Relaxed structures: KH3Cu2P2O8F2

One point defect at a time was put into KH3Cu2P2O8F2: H vacancy (2-fold site); O vacancy (site 3 of 3); F interstitial. The perfect cell has 36 atoms. Its lattice was held, and the atoms relaxed.

KH3Cu2P2O8F2 (C2/m), spin-polarized, relaxed in r2SCAN+D3(BJ)-ATM:
{"group": "C2/m", "cell": {"a": 9.057, "b": 6.318, "c": 7.766, "beta": 118.33}, "sites": [["Cu", "4f", 0.25, 0.25, 0.5], ["F", "4i", 0.1841, 0.5, 0.9956], ["H", "2c", 0, 0, 0.5], ["H", "4i", 0.1973, 0, 0.7099], ["K", "2a", 0, 0, 0], ["O", "4i", 0.1513, 0, 0.5691], ["O", "4i", 0.1874, 0.5, 0.6825], ["O", "8j", 0.0348, 0.2979, 0.27], ["P", "4i", 0.0658, 0.5, 0.7625]]}

A neutral H vacancy (2-fold site) in KH3Cu2P2O8F2 (C2/m), 36-atom cell, spin-polarized, relaxed in r2SCAN:
{"group": "C2/m", "cell": {"a": 13.874, "b": 6.352, "c": 9.083, "beta": 96.84}, "sites": [["Cu", "8j", 0.0039, 0.2512, 0.2512], ["F", "4i", 0.2422, 0, 0.5539], ["F", "4i", 0.2455, 0.5, 0.0527], ["H", "2a", 0, 0, 0], ["H", "4i", 0.0716, 0.5, 0.4529], ["H", "4i", 0.102, 0, 0.9032], ["K", "4i", 0.247, 0.5, 0.7454], ["O", "4i", 0.0266, 0.5, 0.3634], ["O", "4i", 0.032, 0, 0.8808], ["O", "4i", 0.0851, 0, 0.3991], ["O", "4i", 0.0868, 0.5, 0.8997], ["O", "8j", 0.1121, 0.2005, 0.6451], ["O", "8j", 0.1157, 0.2964, 0.142], ["P", "4i", 0.1282, 0, 0.5613], ["P", "4i", 0.1305, 0.5, 0.0605]]}

A neutral H vacancy (2-fold site) in KH3Cu2P2O8F2 (C2/m), 36-atom cell, spin-polarized, relaxed in PBEsol (doubtful):
{"group": "C2/m", "cell": {"a": 13.805, "b": 6.363, "c": 9.115, "beta": 96.31}, "sites": [["Cu", "8j", 0.0024, 0.2529, 0.2476], ["F", "4i", 0.2452, 0, 0.5684], ["F", "4i", 0.2494, 0, 0.9316], ["H", "2a", 0, 0, 0], ["H", "4i", 0.0929, 0.5, 0.4053], ["H", "4i", 0.1015, 0, 0.8957], ["K", "4i", 0.2472, 0.5, 0.742], ["O", "4i", 0.0252, 0.5, 0.3596], ["O", "4i", 0.0299, 0, 0.8783], ["O", "4i", 0.0903, 0, 0.408], ["O", "4i", 0.0953, 0.5, 0.9072], ["O", "8j", 0.1127, 0.2018, 0.6554], ["O", "8j", 0.1168, 0.2961, 0.1511], ["P", "4i", 0.1284, 0, 0.5695], ["P", "4i", 0.1338, 0.5, 0.0678]]}

A neutral H vacancy (2-fold site) in KH3Cu2P2O8F2 (C2/m), 36-atom cell, spin-polarized, relaxed in r2SCAN+D3(BJ)-ATM:
{"group": "C2/m", "cell": {"a": 13.776, "b": 6.318, "c": 9.057, "beta": 97.03}, "sites": [["Cu", "8j", 0.0041, 0.251, 0.2514], ["F", "4i", 0.2439, 0, 0.5544], ["F", "4i", 0.247, 0.5, 0.0522], ["H", "2a", 0, 0, 0], ["H", "4i", 0.0719, 0.5, 0.4557], ["H", "4i", 0.1031, 0, 0.9045], ["K", "4i", 0.2471, 0.5, 0.7453], ["O", "4i", 0.0281, 0.5, 0.3641], ["O", "4i", 0.0327, 0, 0.8811], ["O", "4i", 0.0855, 0, 0.3985], ["O", "4i", 0.0868, 0.5, 0.8989], ["O", "8j", 0.1128, 0.2016, 0.645], ["O", "8j", 0.1164, 0.2954, 0.1416], ["P", "4i", 0.1291, 0, 0.5612], ["P", "4i", 0.1312, 0.5, 0.0601]]}

A neutral O vacancy (site 3 of 3) in KH3Cu2P2O8F2 (C2/m), 36-atom cell, spin-polarized, relaxed in r2SCAN:
35
Lattice="0 -6.3518 0 -0.7641 3.1759 -6.8948 9.0826 0 0.0826" pbc="T T T"
F 0.764 -0.058 -6.857
K -0.682 -3.158 -6.843
F 6.724 0.029 -6.808
F 2.441 2.471 -6.453
P 6.832 0.038 -5.204
O 2.982 -1.979 -4.986
P 2.444 -3.422 -4.877
H 5.39 -3.042 -4.892
O 7.581 -1.258 -4.923
H 0.872 -0.222 -4.926
O 7.642 1.298 -4.94
O 5.402 0.08 -4.758
O 0.948 -3.437 -4.554
O 0.785 -0.158 -3.964
O 5.235 -3.077 -3.939
Cu 3.993 -4.563 -3.531
Cu 4.188 -1.475 -3.502
H 1.775 -0.103 -3.548
Cu -0.37 1.588 -3.45
H 6.496 -3.097 -3.307
Cu 8.623 -1.577 -3.307
O 3.052 0.082 -3.068
O 7.454 -3.094 -2.844
O 7.472 0.151 -2.216
H 3.006 0.105 -2.103
O 2.841 -3.094 -2.018
O 5.243 -4.973 -1.924
O 0.683 -4.469 -1.87
H 7.309 -3.114 -1.887
O 5.318 -1.179 -1.91
O 0.593 -1.913 -1.797
P 6.054 0.129 -1.681
P 1.418 -3.168 -1.565
F 6.283 -6.226 -0.085
K 4.553 -3.174 -0.024

A neutral O vacancy (site 3 of 3) in KH3Cu2P2O8F2 (C2/m), 36-atom cell, spin-polarized, relaxed in PBEsol:
35
Lattice="0 -6.3626 0 -0.7316 3.1813 -6.8635 9.1146 0 0.0359" pbc="T T T"
K -0.679 -3.168 -6.806
F 0.876 -0.033 -6.812
F 2.677 2.399 -6.39
P 6.86 0.029 -5.229
O 3.087 -1.961 -5.003
O 7.67 1.301 -4.993
P 2.549 -3.406 -4.858
H 5.426 -3.051 -4.892
O 7.614 -1.274 -4.949
H 0.769 -0.098 -4.924
O 5.423 0.074 -4.771
O 1.053 -3.462 -4.597
O 5.276 -3.081 -3.923
O 0.748 -0.073 -3.942
H 1.782 -0.019 -3.581
Cu 4.039 -4.537 -3.513
Cu 4.238 -1.442 -3.526
Cu 8.736 1.587 -3.391
H 6.546 -3.154 -3.319
Cu 8.65 -1.557 -3.316
O 3.072 0.137 -3.144
O 7.537 -3.166 -2.883
O 7.473 0.075 -2.182
H 3.022 0.156 -2.167
O 2.865 -3.117 -2.054
O 5.255 -4.992 -1.943
H 7.428 -3.2 -1.907
O 5.263 -1.198 -1.901
O 0.69 -4.48 -1.824
O 0.624 -1.9 -1.781
P 6.046 0.097 -1.678
P 1.441 -3.173 -1.564
F 6.234 -6.253 -0.067
K 4.581 -3.215 -0.074
F 7.461 -3.183 0.016

A neutral O vacancy (site 3 of 3) in KH3Cu2P2O8F2 (C2/m), 36-atom cell, spin-polarized, relaxed in r2SCAN+D3(BJ)-ATM:
35
Lattice="0 -6.3183 0 -0.7714 3.1591 -6.8445 9.0563 0 0.0945" pbc="T T T"
K -0.685 -3.136 -6.794
F 0.77 -0.059 -6.793
F 6.678 0.028 -6.763
F 2.419 2.472 -6.44
P 6.798 0.04 -5.161
O 2.978 -1.959 -4.962
P 2.434 -3.4 -4.859
H 5.383 -3.024 -4.862
O 7.544 -1.257 -4.883
H 0.87 -0.218 -4.898
O 7.611 1.298 -4.903
O 5.371 0.087 -4.706
O 0.941 -3.407 -4.529
O 5.223 -3.066 -3.91
O 0.776 -0.151 -3.937
Cu 3.981 -4.548 -3.511
Cu 4.169 -1.474 -3.461
H 1.769 -0.098 -3.511
Cu -0.373 1.58 -3.427
H 6.468 -3.09 -3.279
Cu 8.591 -1.57 -3.27
O 3.029 0.08 -3.028
O 7.428 -3.088 -2.808
O 7.448 0.142 -2.175
H 2.98 0.108 -2.063
O 2.841 -3.071 -2.01
O 5.22 -4.949 -1.89
O 0.69 -4.451 -1.852
H 7.278 -3.105 -1.854
O 5.297 -1.187 -1.87
O 0.592 -1.897 -1.774
P 1.422 -3.149 -1.55
P 6.031 0.122 -1.643
F 6.257 -6.197 -0.047
K 4.533 -3.153 -0.008

A neutral F interstitial in KH3Cu2P2O8F2 (C2/m), 36-atom cell, spin-polarized, relaxed in r2SCAN:
37
Lattice="0 -6.3518 0 -0.7641 3.1759 -6.8948 9.0826 0 0.0826" pbc="T T T"
F 1.021 -0.012 -6.875
F 1.775 -3.197 -6.736
F 6.8 -0.141 -6.687
K 8.104 3.032 -6.682
F 5.442 1.902 -6.032
H 5.328 -3.791 -5.294
P 2.1 -3.212 -5.173
P 6.892 -0.149 -5.098
O 2.848 -1.919 -4.958
O 2.863 1.846 -4.999
O 7.73 -1.394 -4.86
H 0.887 -0.049 -4.799
O 7.642 1.143 -4.806
O 5.48 -0.251 -4.585
O 0.731 -3.262 -4.508
O 5.123 -3.123 -4.034
O 0.783 -0.039 -3.835
H 5.986 -3.183 -3.561
Cu 4.183 -1.558 -3.461
Cu 4.064 1.638 -3.516
H 1.783 -0.037 -3.434
Cu 8.708 -4.774 -3.247
Cu 8.707 -1.668 -3.238
O 3.089 -0.016 -2.96
O 7.615 -3.221 -2.81
O 5.336 -4.902 -2.164
O 7.546 0.106 -2.231
O 2.932 -3.087 -2.147
H 3.037 -0.015 -1.995
H 7.486 -3.229 -1.852
O 0.807 -4.468 -1.807
O 5.362 -1.079 -1.776
O 0.708 -1.907 -1.745
P 6.107 0.232 -1.715
P 1.548 -3.161 -1.559
F 6.335 -5.622 -0.229
K 4.668 -3.169 0.013

A neutral F interstitial in KH3Cu2P2O8F2 (C2/m), 36-atom cell, spin-polarized, relaxed in PBEsol (doubtful):
37
Lattice="0 -6.3626 0 -0.7316 3.1813 -6.8635 9.1146 0 0.0359" pbc="T T T"
F 2 -3.108 -6.815
F 1.032 -0.054 -6.799
F 6.911 -0.222 -6.699
K 8.228 3.009 -6.684
F 5.759 1.969 -6.087
H 5.51 -3.776 -5.341
P 2.225 -3.128 -5.227
P 6.97 -0.183 -5.095
O 3.03 1.929 -5.065
O 2.99 -1.834 -4.976
O 7.748 -1.476 -4.826
H 0.761 -0.068 -4.765
O 7.787 1.078 -4.805
O 0.848 -3.209 -4.632
O 5.54 -0.207 -4.627
O 5.155 -3.136 -4.03
O 0.755 -0.093 -3.78
Cu 4.125 -4.675 -3.588
H 6.02 -3.215 -3.512
Cu 4.206 -1.507 -3.504
H 1.781 -0.023 -3.467
Cu -0.335 -1.753 -3.301
Cu 8.737 -4.853 -3.212
O 3.138 0.101 -3.073
O 7.669 -3.269 -2.833
O 5.347 -4.876 -2.276
O 2.927 -3.206 -2.11
H 3.133 0.118 -2.09
O 7.441 0.041 -1.971
H 7.611 -3.261 -1.853
O 5.141 -1.063 -1.814
O 0.763 -4.547 -1.745
O 0.71 -1.968 -1.73
P 5.976 0.212 -1.677
P 1.54 -3.244 -1.53
F 5.846 -5.611 -0.185
K 4.706 -3.086 -0.025

A neutral F interstitial in KH3Cu2P2O8F2 (C2/m), 36-atom cell, spin-polarized, relaxed in r2SCAN+D3(BJ)-ATM:
37
Lattice="0 -6.3183 0 -0.7714 3.1591 -6.8445 9.0563 0 0.0945" pbc="T T T"
F 1.027 -0.013 -6.806
F 1.768 -3.171 -6.713
F 6.772 -0.147 -6.643
K 8.074 3.026 -6.623
F 5.436 1.881 -5.997
H 5.322 -3.776 -5.259
P 2.093 -3.19 -5.15
P 6.86 -0.147 -5.054
O 2.853 1.833 -4.98
O 2.846 -1.901 -4.935
O 7.691 -1.394 -4.813
H 0.882 -0.048 -4.775
O 7.612 1.142 -4.764
O 0.727 -3.237 -4.484
O 5.447 -0.244 -4.539
O 5.116 -3.109 -4.008
O 0.774 -0.04 -3.811
H 5.976 -3.169 -3.529
Cu 4.049 1.625 -3.494
Cu 4.164 -1.555 -3.425
H 1.775 -0.039 -3.404
Cu 8.679 -4.749 -3.207
Cu 8.674 -1.656 -3.195
O 3.066 -0.017 -2.927
O 7.583 -3.203 -2.765
O 7.512 0.096 -2.184
O 5.309 -4.872 -2.133
O 2.927 -3.07 -2.139
H 3.011 -0.011 -1.962
O 0.808 -4.451 -1.78
H 7.452 -3.21 -1.808
O 0.709 -1.891 -1.719
O 5.324 -1.08 -1.74
P 6.074 0.229 -1.676
P 1.547 -3.145 -1.539
F 6.291 -5.581 -0.193
K 4.653 -3.161 0.017
